Tetragonal AuSe3 from first principles

This crystal was built from AuTe3 (P4/mmm) by replacing Te by Se.

Structure relaxed by PBE+D3(BJ) in the program VASP.

Computing times, on virtual CPUs of a shared server
Method | k-points | One run
PBE+D3(BJ) (VASP) | 12×12×3 | 25 s on 1 CPU
r2SCAN (VASP) | 12×12×3 | 83 s on 1 CPU
One run is the wall time to compute the 4-atom cell from scratch, at fixed geometry with those k-points, plus any analysis of its bands, orbitals and charges, which differs between methods.

The density of states is a broadened average over interpolated bands, and can be 20% or more from the value at the Fermi level itself. PBE+D3(BJ): This metal's shear constants change too much with the k-mesh or smearing to give. The Fermi velocity is from interpolated bands, which at times puts it 10 to 20% too low.

The crystal is tetragonal (P4/mmm). Its primitive cell in POSCAR format:
AuSe3
1.0
2.7813 0 0
0 2.7813 0
0 0 11.1219
Se Au
3 1
Direct
0 0 0.2268
0 0 0.5
0 0 0.7732
0 0 0

Formation energy (eV/atom): PBE+D3(BJ) gives 0.076
Volume per atom (Å³): PBE+D3(BJ) gives 21.51
Bulk modulus (GPa): PBE+D3(BJ) gives 65
Density of states at E_F (states/eV per atom): PBE+D3(BJ) gives 0.44
Highest phonon at Γ (cm⁻¹): PBE+D3(BJ) gives 204
Mean Fermi velocity (10⁵ m/s): PBE+D3(BJ) gives 11.2

It has no band gap in PBE+D3(BJ), and the states at the Fermi level are mainly Se p.

At 0 K, PBE+D3(BJ) finds no imaginary vibration at the zone centre. In PBE+D3(BJ) it is unstable against its elements.